Relaxed structures: Zr2VS4Te2

Shear strain was applied to Zr2VS4Te2 between [010] and [001]. The strain is the decrease of the right angle between them, in hundredths of a radian. Indices refer to the conventional cell of the ordered crystal (Cm). Only the atoms relaxed in the strained cells.

Zr2VS4Te2 (Cm), +1.5% shear strain between [010] and [001], spin-polarized, relaxed in r2SCAN+D3(BJ) (VASP):
9
Lattice="-3.6138 -0.0273 0 1.8263 2.6071 -6.5725 -0.0704 -9.471 -0.0133" pbc="T T T"
Zr -1.858 -6.731 -6.558
Te 0.023 0.528 -5.864
Te -1.843 -2.651 -5.082
V -0.034 -4.668 -4.389
S -1.835 -6.183 -4.067
S -0.027 -0.566 -2.421
Zr -1.823 -2.389 -2.221
S -0.009 -4.14 -2.034
S -1.884 -7.656 -0.294

Zr2VS4Te2 (Cm), +1.5% shear strain between [010] and [001], spin-polarized, relaxed in rev-vdW-DF2 (VASP):
9
Lattice="-3.5997 -0.027 0 1.8191 2.5829 -6.5071 -0.0701 -9.3481 0.0007" pbc="T T T"
Zr -1.849 -6.644 -6.472
Te 0.021 0.499 -5.779
Te -1.836 -2.602 -5.053
V -0.034 -4.585 -4.346
S -1.825 -6.102 -3.977
S -0.028 -0.526 -2.429
Zr -1.818 -2.357 -2.2
S -0.009 -4.122 -1.985
S -1.877 -7.522 -0.292

Zr2VS4Te2 (Cm), +3% shear strain between [010] and [001], spin-polarized, relaxed in r2SCAN+D3(BJ) (VASP):
9
Lattice="-3.6138 -0.0547 -0.0001 1.8456 2.6208 -6.5725 -0.1408 -9.471 -0.0133" pbc="T T T"
Zr -1.908 -6.743 -6.56
Te 0.045 0.53 -5.864
Te -1.879 -2.667 -5.08
V -0.068 -4.669 -4.388
S -1.863 -6.198 -4.068
S -0.054 -0.567 -2.422
Zr -1.84 -2.404 -2.221
S -0.018 -4.14 -2.033
S -1.962 -7.668 -0.294

Zr2VS4Te2 (Cm), +3% shear strain between [010] and [001], spin-polarized, relaxed in rev-vdW-DF2 (VASP):
9
Lattice="-3.5997 -0.054 0 1.8384 2.5964 -6.5071 -0.1402 -9.3481 0.0007" pbc="T T T"
Zr -1.897 -6.655 -6.475
Te 0.041 0.502 -5.779
Te -1.873 -2.617 -5.052
V -0.068 -4.587 -4.344
S -1.85 -6.117 -3.978
S -0.055 -0.527 -2.43
Zr -1.836 -2.371 -2.198
S -0.017 -4.123 -1.984
S -1.953 -7.534 -0.292

Zr2VS4Te2 (Cm), +4.5% shear strain between [010] and [001], spin-polarized, relaxed in r2SCAN+D3(BJ) (VASP):
9
Lattice="-3.6138 -0.082 -0.0001 1.8649 2.6345 -6.5725 -0.2112 -9.471 -0.0133" pbc="T T T"
Zr -1.958 -6.754 -6.564
Te 0.069 0.534 -5.864
Te -1.916 -2.683 -5.078
V -0.102 -4.67 -4.385
S -1.891 -6.213 -4.07
S -0.081 -0.568 -2.424
Zr -1.857 -2.419 -2.219
S -0.027 -4.142 -2.031
S -2.039 -7.679 -0.294

Zr2VS4Te2 (Cm), +4.5% shear strain between [010] and [001], spin-polarized, relaxed in rev-vdW-DF2 (VASP):
9
Lattice="-3.5997 -0.081 0 1.8576 2.6099 -6.5071 -0.2104 -9.3481 0.0007" pbc="T T T"
Zr -1.945 -6.664 -6.48
Te 0.064 0.507 -5.779
Te -1.911 -2.633 -5.049
V -0.102 -4.589 -4.342
S -1.875 -6.132 -3.98
S -0.083 -0.529 -2.431
Zr -1.854 -2.387 -2.196
S -0.026 -4.125 -1.982
S -2.029 -7.543 -0.293
